Computed properties of AlInB4N6 (Cm)

This crystal was built from AlB2N3 (Cm; itself made from BN by substitution) by replacing 50% of the Al by In in an ordered pattern.

How was it computed?
PBE: plane-wave DFT (VASP), gave the structure
PET-MAD-S 1.6: machine-learned potential, relaxed for itself

Computing times, on virtual CPUs of a shared server
Method | k-points | One run
PBE (VASP) | 13×13×6 | 4.4 min on 12 CPUs
r2SCAN (VASP) | 13×13×6 | 10 min on 12 CPUs
PET-MAD-S 1.6 | n/a | under 1 s on 1 CPU
One run is the wall time to compute the 12-atom cell from scratch, at fixed geometry with those k-points, plus any analysis of its bands, orbitals and charges, which differs between methods.

A machine-learned potential finds that this structure, once disturbed, distorts and gains at least 139 meV per atom. The density of states is a broadened average over interpolated bands, and can be 20% or more from the value at the Fermi level itself.

Where are the atoms?
The crystal is monoclinic (Cm). Its primitive cell in extended XYZ format, in Å:
12
Lattice="6.5216 -1.3316 -0.0367 6.5216 1.3316 -0.0367 -4.3862 0 6.8943" pbc="T T T"
B 1.812 0 3.273
B 4.219 0 6.09
B 10.481 0 3.793
B 6.144 0 3.417
N -2.746 0 5.457
N 7.634 0 3.304
N 9.264 0 0.403
N 3.293 0 3.21
N 5.477 0 0.922
N -1.04 0 3.607
In 8.12 0 6.205
Al 3.632 0 1.22

What does the calculation predict?
Formation energy (eV/atom): PBE gives −0.604, PET-MAD-S 1.6 gives −0.754
Volume per atom (Å³): PBE gives 9.94, PET-MAD-S 1.6 gives 9.67
Bulk modulus (GPa): PET-MAD-S 1.6 gives 148
Density of states within 0.4 eV of E_F (states/eV per atom): PBE gives 0.13

It has no band gap in PBE, and the states at the Fermi level are mainly N p.

What is known of its stability?
At 0 K, PET-MAD-S 1.6 finds no imaginary vibration in a supercell of 48 atoms.